Al2CTe (P-4m2)

This crystal was derived from Al2CS (P-4m2) by replacing S by Te.

We optimised the atoms and lattice with plane-wave r2SCAN in VASP, keeping the symmetry. We then ran RPA@r2SCAN (VASP) on the result. For comparison we relaxed it with PBEsol (Quantum ESPRESSO) and the machine-learned potential MACE-MPA-0.

Computing times, on virtual CPUs of a shared Intel Xeon server
Method | k-points | One run
r2SCAN (VASP) | 12×12×8 | not given
PBEsol (Quantum ESPRESSO) | 12×12×8 | 2 min on 2 CPUs
mBEEF (VASP) | 12×12×8 | not given
HSE06 (VASP) | 7×7×4 | not given
RPA@r2SCAN (VASP) | n/a | not given
MACE-MPA-0 | n/a | under 1 s on 1 CPU
One run is the wall time to compute the 4-atom cell from scratch, at fixed geometry with those k-points, plus any analysis of its bands, orbitals and charges, which differs between methods. The RPA's time for a cell covers about twenty starts of its program, on the primitive cell and several k-meshes, which count as one run.

The formation energy's elemental references include diamond-cubic C. The RPA's numerical error is about 5 meV per atom in a crystal with a clear gap and 15 in one without, or at times three times that, so it doesn't resolve smaller differences. The Fermi velocity is from interpolated bands, which at times puts it 10 to 20% too low. The density of states is a broadened average over interpolated bands, and can be 20% or more from the value at the Fermi level itself.

{"space_group": "P-4m2 (No. 115)", "abc_angstrom": [3.639, 3.639, 5.669], "angles": [90, 90, 90], "sites": [["C", "1a", 0, 0, 0], ["Al", "2g", 0, 0.5, 0.159], ["Te", "1c", 0.5, 0.5, 0.5]]}

Property | r2SCAN | PBEsol | RPA@r2SCAN | MACE-MPA-0
Formation energy (eV/atom) | −0.154 | −0.021 | −0.223 | −0.102
Volume per atom (Å³) | 18.76 | 18.62 | n/a | 18.74
Bulk modulus (GPa) | n/a | 93 | n/a | 86
Density of states at E_F (states/eV per atom) | 0.16 | 0.20 | n/a | n/a
Shear modulus (GPa) | n/a | 41 | n/a | 22
Debye temperature from elasticity (K) | n/a | 389 | n/a | 286
Highest phonon at Γ (cm⁻¹) | n/a | 653 | n/a | 650
Mean Fermi velocity (10⁵ m/s) | 3.7 | 4.3 | n/a | n/a

It has no band gap in r2SCAN, and the states at the Fermi level are mainly Te p.

At 0 K, PBEsol finds no imaginary vibration at the zone centre.